Relaxed structures: MnFeTe2

Films of MnFeTe2 with (11-20) faces were cut to different thicknesses. Each has the bulk's composition, and bare surfaces. The in-plane lattice was held at the bulk's, and all atoms relaxed.

MnFeTe2 (P-3m1), spin-polarized, relaxed in PBE (Quantum ESPRESSO):
{"group": "P-3m1", "cell": {"a": 4.163, "c": 5.341}, "sites": [["Fe", "1a", 0, 0, 0], ["Mn", "1b", 0, 0, 0.5], ["Te", "2d", "1/3", "2/3", 0.2235]]}

The (11-20) surface of MnFeTe2 (P-3m1), 4.1 Å film, spin-polarized, relaxed in PBE (Quantum ESPRESSO):
8
Lattice="5.3423 0 0 0 7.2134 0 0 0 15.0726" pbc="T T F"
Te 4.139 1.803 5.949
Te 1.204 5.41 5.949
Fe 0 0 7.536
Mn 2.671 0 7.536
Fe 0 3.607 7.536
Mn 2.671 3.607 7.536
Te 1.204 1.803 9.123
Te 4.139 5.41 9.123

The (11-20) surface of MnFeTe2 (P-3m1), 6.2 Å film, spin-polarized, relaxed in PBE (Quantum ESPRESSO):
12
Lattice="5.3423 0 0 0 7.2134 0 0 0 17.1451" pbc="T T F"
Te 4.127 1.36 6.316
Te 1.215 5.853 6.316
Mn 2.671 3.607 6.512
Fe 0 3.607 6.912
Fe 0 0 8.573
Mn 2.671 0 8.573
Te 1.391 2.298 8.573
Te 3.951 4.916 8.573
Fe 0 3.607 10.233
Mn 2.671 3.607 10.633
Te 4.127 1.36 10.829
Te 1.215 5.853 10.829

The (11-20) surface of MnFeTe2 (P-3m1), 8.3 Å film, spin-polarized, relaxed in PBE (Quantum ESPRESSO):
16
Lattice="5.3423 0 0 0 7.2134 0 0 0 19.2177" pbc="T T F"
Te 4.102 1.386 6.05
Te 1.241 5.828 6.05
Fe 0 3.607 6.829
Mn 2.671 3.607 6.766
Mn 2.671 0 8.055
Fe 0 0 8.173
Te 1.29 2.369 8.782
Te 4.053 4.844 8.782
Te 4.053 1.237 10.435
Te 1.29 5.976 10.435
Fe 0 3.607 11.045
Mn 2.671 3.607 11.162
Fe 0 0 12.389
Mn 2.671 0 12.451
Te 1.241 2.221 13.168
Te 4.102 4.992 13.168
